Relaxed structures: NiSi

In NiSi, every Si atom was replaced by Al or Ge. Each began in the structure of NiSi, and the atoms and the lattice relaxed within its symmetry.

NiAl (Pnma), held on the lattice of NiSi, relaxed in PBEsol (VASP):
{"group": "Pnma", "cell": {"a": 5.117, "b": 3.353, "c": 5.508}, "sites": [["Al", "4c", 0.1663, 0.25, 0.3967], ["Ni", "4c", 0.0249, 0.25, 0.8324]]}
